TiNiAl3 (P3m1)

TiNiAl3 was modelled from TiCuAl3 (P3m1; itself made from Cu2Al3 by substitution) by replacing Cu by Ag, then replacing Ag by Ni.

Structure relaxed by r2SCAN in the program VASP. Relaxed separately: the machine-learned potential SevenNet-l3i5.

Computing times, on virtual CPUs of a shared Intel Xeon server
Method | k-points | One run
r2SCAN (VASP) | 11×11×7 | not given
HSE06 (VASP) | 10×10×6 | not given
SevenNet-l3i5 | n/a | under 1 s on 1 CPU
PBEsol+DMFT (w2dynamics) | 12×12×8 | 11 min on 8 CPUs
One run is the wall time to compute the 5-atom cell from scratch, at fixed geometry with those k-points, plus any analysis of its bands, orbitals and charges, which differs between methods. HSE06 (VASP) takes its exact exchange from every second k-point along each axis. DMFT's k-points and times are for primitive cells, which can have fewer atoms, and one run covers its bands and all the iterations of its loop.

A machine-learned potential finds that this structure, once disturbed, distorts and gains at least 35 meV per atom. The properties listed below are for a state with no moment on Ni. Optical values are for the mean permittivity over polarisations, from direct transitions, broadened by 0.1 eV or more, and lack excitons, local fields and phonons. They have a k-mesh of their own (20×20×12), which can leave them a few per cent off. Free electrons have Gaussian fillings of 0.2 eV here, and an assumed damping of 0.1 eV. In tests on known metals, the reflectance of orange or red light was typically 5 points off, but up to 30 in coloured ones such as copper and gold. In tests on known crystals, the index and extinction at 193 nm were typically 0.1 off, and at times 0.6.

data_TiNiAl3
_symmetry_space_group_name_H-M 'P3m1'
_symmetry_Int_Tables_number 156
_cell_length_a 4.119
_cell_length_b 4.119
_cell_length_c 5.38
_cell_angle_alpha 90
_cell_angle_beta 90
_cell_angle_gamma 120
loop_
_atom_site_label
_atom_site_fract_x
_atom_site_fract_y
_atom_site_fract_z
Al1 0 0 0.0863
Al2 0.3333 0.6667 0.5915
Al3 0.6667 0.3333 0.3509
Ti1 0.6667 0.3333 0.8519
Ni1 0.3333 0.6667 0.1193

At 0 K, SevenNet-l3i5 finds it unstable, with imaginary vibration in a supercell of 40 atoms (down to 95i cm⁻¹).

Property | r2SCAN | SevenNet-l3i5
Formation energy (eV/atom) | −0.311 | −0.364
Volume per atom (Å³) | 15.81 | 15.99
Reflectance at 589 nm (%) | 43.9 | n/a
Refractive index at 589 nm | 2.68 | n/a
Extinction coefficient at 193 nm | 2.62 | n/a
Bulk modulus (GPa) | n/a | 96

It has no band gap in r2SCAN, and the states at the Fermi level are mainly Ti d and Ni d. It has none in HSE06 either. The force field EAM disagrees on the volume per atom, giving 17.34 Å³. RPA@r2SCAN in the program VASP has no result, as it didn't converge within the allowed steps. Dynamical mean-field theory (PBEsol+DMFT in w2dynamics; U = 8.5 eV and J = 0.93 eV on Ni d; U = 3.7 eV and J = 0.57 eV on Ti d) describes the paramagnet at 600 K. Such results depend on U and J. The paramagnet is a Fermi liquid. It has a mass enhancement of 1.2 and no large unscreened d moment.